Relaxed structures: BaTiO3

One point defect at a time was put into BaTiO3: O vacancy (site 2 of 3); O vacancy (site 3 of 3); H interstitial. The perfect cell has 30 atoms. Its lattice was held, and the atoms relaxed.

BaTiO3 (C2/m), relaxed in r2SCAN:
{"group": "C2/m", "cell": {"a": 14.243, "b": 3.836, "c": 6.576, "beta": 113.72}, "sites": [["Ba", "4i", 0.1049, 0, 0.2775], ["O", "4i", 0.0407, 0.5, 0.8336], ["O", "4i", 0.1769, 0.5, 0.5769], ["O", "4i", 0.1906, 0, 0.9263], ["Ti", "4i", 0.1665, 0.5, 0.8379]]}

BaTiO3 (C2/m), relaxed in PBEsol:
{"group": "C2/m", "cell": {"a": 14.079, "b": 3.79, "c": 6.559, "beta": 113.24}, "sites": [["Ba", "4i", 0.1057, 0, 0.2794], ["O", "4i", 0.0365, 0.5, 0.8246], ["O", "4i", 0.1777, 0.5, 0.5782], ["O", "4i", 0.1888, 0, 0.9339], ["Ti", "4i", 0.1653, 0.5, 0.8374]]}

A neutral O vacancy (site 2 of 3) in BaTiO3 (C2/m), 30-atom cell, relaxed in r2SCAN:
29
Lattice="-2.6351 -3.8358 6.0248 4.4863 1.9179 6.0132 -7.1214 5.7537 0.0116" pbc="T T T"
Ti -2.657 1.846 0.757
Ba -6.504 5.74 1.676
O -3.026 1.761 2.483
O 0.309 1.888 3.398
O -5.779 3.843 3.423
Ba -3.116 3.86 3.912
Ba -3.264 -0.087 4.248
O -1.378 -1.968 4.288
Ti -6.826 3.829 4.878
Ti 0.009 1.882 5.139
O -1.619 5.69 5.365
O 0.163 -0.087 5.546
O 0.358 3.832 5.488
O -6.95 2.006 5.62
O -1.74 1.981 5.625
O 1.61 1.834 6.284
O -3.546 -1.908 6.363
O -5.285 3.852 6.35
O -5.602 0.049 6.644
Ti 1.629 -0.043 6.97
Ti -5.398 2.006 6.951
O -3.772 5.859 7.365
Ba -2.201 3.853 7.682
Ba -2.025 0.137 7.904
O -4.219 1.945 8.315
O 0.641 -0.066 8.463
O -1.586 2.042 9.639
Ba -5.671 3.817 10.204
Ti -2.452 1.98 11.203

A neutral O vacancy (site 2 of 3) in BaTiO3 (C2/m), 30-atom cell, relaxed in PBEsol:
29
Lattice="-2.5914 -3.7899 6.0256 4.4482 1.8949 6.0299 -7.0396 5.6848 -0.0043" pbc="T T T"
Ti -2.6 1.822 0.758
Ba -6.409 5.68 1.65
O -2.963 1.731 2.483
O 0.321 1.872 3.403
O -5.709 3.802 3.4
Ba -3.096 3.799 3.925
Ba -3.224 -0.094 4.246
O -1.376 -1.958 4.276
Ti -6.749 3.786 4.859
Ti 0.017 1.856 5.142
O -1.623 5.618 5.372
O 0.35 3.785 5.541
O 0.14 -0.095 5.581
O -6.874 1.992 5.648
O -1.735 1.961 5.613
O 1.654 1.798 6.251
O -5.137 3.809 6.285
O -3.445 -1.872 6.377
O -5.48 0.059 6.612
Ti -5.303 1.993 6.932
Ti 1.639 -0.048 6.986
O -3.703 5.791 7.444
Ba -2.167 3.806 7.673
Ba -1.976 0.129 7.89
O -4.195 1.963 8.345
O 0.634 -0.063 8.468
O -1.575 2.009 9.64
Ba -5.6 3.756 10.184
Ti -2.412 1.953 11.215

A neutral O vacancy (site 2 of 3) in BaTiO3 (C2/m), 30-atom cell, relaxed in HSE06:
29
Lattice="-2.652 -3.8369 6.1398 4.3872 1.9184 6.0721 -7.0392 5.7553 0.0678" pbc="T T T"
Ti -2.629 1.859 0.814
Ba 0.44 -0.021 1.936
O -2.947 1.752 2.539
O 0.235 1.989 3.509
O -5.708 3.77 3.566
Ba -3.06 3.88 3.909
Ba -3.323 -0.042 4.338
O -1.368 -1.808 4.351
Ti -6.748 3.814 5.013
Ti -0.021 1.897 5.248
O -1.683 5.671 5.273
O 0.282 -0.048 5.52
O -6.954 1.982 5.681
O 0.25 3.829 5.67
O -1.752 1.903 5.751
O 1.558 1.864 6.432
O -3.545 -1.892 6.502
O -5.421 3.829 6.581
O -5.643 0.042 6.803
Ti 1.561 -0.037 7.058
Ti -5.465 1.981 7.117
O -3.746 5.762 7.46
Ba -2.197 3.786 7.797
Ba -2.081 0.125 8.025
O -4.135 1.905 8.316
O 0.586 -0.022 8.544
O -1.642 1.972 9.849
Ba -5.588 3.931 10.463
Ti -2.546 1.961 11.378

A neutral O vacancy (site 3 of 3) in BaTiO3 (C2/m), 30-atom cell, spin-polarized, relaxed in r2SCAN:
29
Lattice="-2.6351 -3.8358 6.0248 4.4863 1.9179 6.0132 -7.1214 5.7537 0.0116" pbc="T T T"
Ti -2.631 2.065 0.89
Ba 0.265 -0.087 2.317
O -2.792 1.958 2.628
O 0.217 2.117 3.691
O -5.754 3.497 3.666
O -1.284 -1.839 4.058
Ba -3.242 -0.058 4.248
Ba -3.239 3.911 4.255
Ti -6.88 3.745 5.049
Ti -0.037 1.987 5.428
O 0.258 -0.066 5.493
O -7.376 1.789 5.653
O 0.076 4.033 5.837
O -1.787 1.907 5.993
O -3.514 -1.855 6.442
O 1.547 2.015 6.497
O -5.419 0.219 6.555
O -5.075 3.548 6.57
O -3.51 5.825 6.588
Ti 1.733 -0.117 6.855
Ti -6.03 2.004 7.062
Ba -1.75 -0.08 7.882
Ba -2.43 3.755 7.961
O 0.832 -0.163 8.417
O -6.808 2.087 8.653
O -1.279 1.91 9.651
O -3.945 1.904 9.887
Ba -5.719 3.868 10.503
Ti -2.493 1.904 10.956

A neutral O vacancy (site 3 of 3) in BaTiO3 (C2/m), 30-atom cell, spin-polarized, relaxed in PBEsol:
29
Lattice="-2.5914 -3.7899 6.0256 4.4482 1.8949 6.0299 -7.0396 5.6848 -0.0043" pbc="T T T"
Ti -2.594 2.029 0.884
Ba 0.268 -0.093 2.353
O -2.775 1.914 2.62
O -5.671 3.435 3.644
O 0.167 2.111 3.684
O -1.273 -1.787 4.069
Ba -3.19 3.86 4.231
Ba -3.203 -0.049 4.278
Ti -6.779 3.686 5.04
Ti -0.045 1.97 5.424
O 0.271 -0.055 5.494
O -7.306 1.776 5.654
O 0.056 3.978 5.874
O -1.789 1.866 6.01
O -3.426 -1.834 6.459
O -5.332 0.212 6.532
O 1.573 1.98 6.456
O -5.023 3.54 6.538
O -3.438 5.765 6.62
Ti 1.737 -0.106 6.84
Ti -5.946 1.978 7.055
Ba -1.683 -0.1 7.879
Ba -2.367 3.694 7.95
O 0.884 -0.14 8.41
O -6.7 2.06 8.659
O -1.246 1.869 9.648
O -3.903 1.888 9.91
Ba -5.593 3.835 10.526
Ti -2.446 1.88 10.971

A neutral H interstitial in BaTiO3 (C2/m), 30-atom cell, spin-polarized, relaxed in r2SCAN:
31
Lattice="-2.6351 -3.8358 6.0248 4.4863 1.9179 6.0132 -7.1214 5.7537 0.0116" pbc="T T T"
Ti -2.764 1.845 0.772
Ba -6.501 5.737 1.573
O -3.654 1.79 2.315
O 1.272 1.629 3.443
O -5.936 3.894 3.533
O -1.362 2.095 4.151
Ba -3.328 3.761 4.155
Ba -3.067 0.029 4.372
O -1.5 -2.076 4.474
Ti 0.243 1.799 4.879
Ti -6.902 3.88 5.027
O 0.359 3.798 5.362
O -0.095 0.002 5.581
O -1.725 5.714 5.623
O -6.934 2.007 5.793
O 1.757 1.838 6.265
O -5.534 0.01 6.411
O -3.46 1.863 6.413
O -5.345 3.923 6.376
O -3.583 -1.868 6.744
Ti -5.231 1.983 6.833
Ti 1.368 0.029 7.053
Ba -1.913 3.881 7.691
O -3.878 5.799 7.864
Ba -2.24 -0.026 8.175
O 0.434 0.104 8.559
O -5.535 1.926 8.56
H -3.951 5.708 8.849
O -2.219 2.148 9.529
Ba 1.144 -1.92 10.213
Ti -2.591 1.988 11.238

A neutral H interstitial in BaTiO3 (C2/m), 30-atom cell, spin-polarized, relaxed in PBEsol:
31
Lattice="-2.5914 -3.7899 6.0256 4.4482 1.8949 6.0299 -7.0396 5.6848 -0.0043" pbc="T T T"
Ti -2.723 1.823 0.768
Ba -6.433 5.665 1.589
O -3.613 1.778 2.307
O 1.291 1.625 3.455
O -5.832 3.856 3.537
O -1.342 2.033 4.086
Ba -3.256 3.712 4.159
O -1.48 -2.018 4.408
Ba -3.036 0.034 4.382
Ti 0.24 1.784 4.88
Ti -6.802 3.84 5.026
O 0.305 3.731 5.417
O -0.104 0.017 5.642
O -1.748 5.645 5.637
O -6.884 1.987 5.807
O -5.43 0.002 6.341
O 1.793 1.796 6.266
O -3.37 1.842 6.405
O -5.241 3.899 6.391
O -3.492 -1.841 6.751
Ti -5.152 1.96 6.816
Ti 1.403 0.032 7.048
Ba -1.876 3.842 7.714
O -3.824 5.724 7.888
Ba -2.172 -0.028 8.147
O 0.47 0.1 8.541
O -5.462 1.88 8.543
H -3.91 5.656 8.909
O -2.231 2.106 9.529
Ba 1.179 -1.912 10.215
Ti -2.569 1.96 11.245
